Monoclinic CaHfSi2O7 from first principles

This crystal was derived from CaZrSi2O7 (C2) by replacing Zr by Hf.

Structure relaxed by r2SCAN in our DFT code. Also run on that structure: the hybrid HSE06 (our DFT code). Relaxed separately: PBEsol (our DFT code).

Computing times, on virtual CPUs of a shared AMD EPYC server
Method | k-points | One run
r2SCAN (our DFT code) | 5×5×6 | 95 s on 1 CPU
PBEsol (our DFT code) | 5×5×6 | 55 s on 1 CPU
r2SCAN+D3(BJ) (our DFT code) | 5×5×6 | 50 s on 1 CPU
TASK (VASP) | 5×5×6 | not given
HSE06 (our DFT code) | 3×3×3 | 54 s on 1 CPU
DD-RSH-CAM (VASP) | 3×3×3 | not given
HSE06+BSE (VASP) | 5×5×5 | not given
One run is the wall time to compute the 11-atom cell from scratch, at fixed geometry with those k-points, plus any analysis of its bands, orbitals and charges, which differs between methods. One run of DD-RSH-CAM (VASP) leaves out the run for its permittivity. The time of a method with +BSE in its name includes its semilocal bands and screening, but not the run whose gap it borrows.

The crystal is monoclinic (C2). Its primitive cell in fractional coordinates:
a, b, c = 5.506, 5.506, 4.679 Å; α, β, γ = 97.15°, 97.15°, 103.13°
O 0.7693 0.2307 0.5
O 0.3315 0.9182 0.2793
O 0.0818 0.6685 0.7207
O 0.7393 0.6357 0.2377
O 0.3643 0.2607 0.7623
O 0.5866 0.8806 0.7883
O 0.1194 0.4134 0.2117
Si 0.9267 0.4986 0.4188
Si 0.5014 0.0733 0.5812
Ca 0.9982 0.0018 0
Hf 0.3901 0.6099 0

Ca has 6 O at 2.27 to 2.64 Å; Hf has 6 O at 2.06 to 2.12 Å; Si has 4 O at 1.61 to 1.65 Å.

At 0 K, r2SCAN finds no imaginary vibration at the zone centre.

Property | r2SCAN | HSE06 | PBEsol
Band gap (eV) | 5.80 | 6.95 | 5.09
Formation energy (eV/atom) | −3.371 | n/a | −3.173
Volume per atom (Å³) | 12.31 | n/a | 12.29
Mean static permittivity | 11.2 | n/a | 11.6
Bulk modulus (GPa) | n/a | n/a | 145
Harmonic-mean electron mass (m_e) | 0.632 | n/a | 0.552

In r2SCAN the gap is direct; the valence edge is mainly O p. TASK in the program VASP disagrees on the harmonic-mean electron mass, giving 2.371 m_e. The hybrid DD-RSH-CAM in the program VASP disagrees on the band gap, giving 9.05 eV. Excitons were added by the Bethe-Salpeter equation (HSE06+BSE, in VASP), on PBEsol bands moved rigidly to the gap of HSE06. In tests, such excitons' binding energies lay up to 35% above those of published calculations. The ions are held still. In a polar crystal their screening weakens the real binding, at times severalfold if it is well under 1 eV. The equation's k-mesh and limited bands can put its refractive index 5% off, or 10% near the absorption edge. HSE06's gap is often 1 to 3 eV too narrow in a wide-gap crystal, and about 1 eV in a thin film, which puts the excitons too low by as much, and an index up to 15% too high. In HSE06+BSE, the lowest direct exciton's binding energy is 1.06 eV, the lowest bright exciton's energy is 6.06 eV and the mean refractive index at 589 nm is 1.84. The binding energy counts from the smallest direct gap, and that exciton is dark or weak.